Relaxed structures: Ni4SiGe3

Biaxial strain was applied to Ni4SiGe3 in the (001) plane. Positive strain is tensile. Indices refer to the conventional cell of the ordered crystal (Pm). The atoms and the rest of the lattice relaxed, so that the only stress is the imposed one.

Ni4SiGe3 (Pm), +1% biaxial strain in the (001) plane, relaxed in PBE:
{"group": "Pm", "cell": {"a": 5.404, "b": 3.479, "c": 5.736, "beta": 90.06}, "sites": [["Ge", "1a", 0.313, 0, 0.0852], ["Ge", "1a", 0.8134, 0, 0.4098], ["Ge", "1b", 0.1908, 0.5, 0.5911], ["Ni", "1a", 0.5029, 0, 0.6969], ["Ni", "1a", 0.9825, 0, 0.8153], ["Ni", "1b", 0.0007, 0.5, 0.1817], ["Ni", "1b", 0.5092, 0.5, 0.3065], ["Si", "1b", 0.6875, 0.5, 0.9136]]}

Ni4SiGe3 (Pm), +2% biaxial strain in the (001) plane, relaxed in PBE:
{"group": "Pm", "cell": {"a": 5.457, "b": 3.513, "c": 5.672, "beta": 90.13}, "sites": [["Ge", "1a", 0.3127, 0, 0.0874], ["Ge", "1a", 0.8136, 0, 0.4073], ["Ge", "1b", 0.1908, 0.5, 0.5934], ["Ni", "1a", 0.5036, 0, 0.6961], ["Ni", "1a", 0.9819, 0, 0.8158], ["Ni", "1b", 0.0006, 0.5, 0.1809], ["Ni", "1b", 0.5096, 0.5, 0.3074], ["Si", "1b", 0.6873, 0.5, 0.9116]]}

Ni4SiGe3 (Pm), +3% biaxial strain in the (001) plane, relaxed in PBE:
{"group": "Pm", "cell": {"a": 5.511, "b": 3.547, "c": 5.605, "beta": 90.2}, "sites": [["Ge", "1a", 0.3123, 0, 0.0897], ["Ge", "1a", 0.8137, 0, 0.4047], ["Ge", "1b", 0.1909, 0.5, 0.5957], ["Ni", "1a", 0.5044, 0, 0.6953], ["Ni", "1a", 0.9811, 0, 0.8164], ["Ni", "1b", 0.0005, 0.5, 0.1802], ["Ni", "1b", 0.5101, 0.5, 0.3084], ["Si", "1b", 0.687, 0.5, 0.9096]]}

Ni4SiGe3 (Pm), +3% biaxial strain in the (001) plane, other dimensions held, relaxed in PBE:
{"group": "Pm", "cell": {"a": 5.511, "b": 3.547, "c": 5.798, "beta": 90.0}, "sites": [["Ge", "1a", 0.3099, 0, 0.0858], ["Ge", "1a", 0.8108, 0, 0.4091], ["Ge", "1b", 0.1937, 0.5, 0.5917], ["Ni", "1a", 0.5063, 0, 0.6999], ["Ni", "1a", 0.9837, 0, 0.8139], ["Ni", "1b", 0.5076, 0.5, 0.3038], ["Ni", "1b", 0.9977, 0.5, 0.1828], ["Si", "1b", 0.6903, 0.5, 0.913]]}
